Computed properties of SnPb2Ge3 (I-4m2)

SnPb2Ge3 was built from SnSi2Ge3 (I-4m2; itself made from SiGe by substitution) by replacing Si by Pb.

Structure relaxed by PBEsol in the program VASP. Relaxed separately: the machine-learned potential PET-OMat-S.

Computing times, on virtual CPUs of a shared server
Method | k-points | One run
PBEsol (VASP) | 9×9×9 | 3 min on 2 CPUs
r2SCAN (VASP) | 9×9×9 | 4.6 min on 1 CPU
PET-OMat-S | n/a | under 1 s on 1 CPU
One run is the wall time to compute the 6-atom cell from scratch, at fixed geometry with those k-points, plus any analysis of its bands, orbitals and charges, which differs between methods.

The density of states is a broadened average over interpolated bands, and can be 20% or more from the value at the Fermi level itself.

Property | Method and value
Formation energy (eV/atom) | PBEsol gives 0.205, PET-OMat-S gives 0.187
Volume per atom (Å³) | PBEsol gives 30.56, PET-OMat-S gives 32.29
Bulk modulus (GPa) | PET-OMat-S gives 40
Density of states at E_F (states/eV per atom) | PBEsol gives 0.13
Shear modulus (GPa) | PET-OMat-S gives 22
Highest phonon at Γ (cm⁻¹) | PET-OMat-S gives 199

It has no band gap in PBEsol, and the states at the Fermi level are mainly Ge p and Pb p.

At 0 K, local-orbital PBE in the program CP2K finds no imaginary vibration at the zone centre. In PBEsol it is unstable against its elements.

Tetragonal, I-4m2 (No. 119), with a = 4.414 Å, c = 18.815 Å
Pb 4e (0, 0, 0.1651)
Ge 2c (0, 1/2, 1/4), 4f (1/2, 0, 0.0799)
Sn 2b (0, 0, 1/2)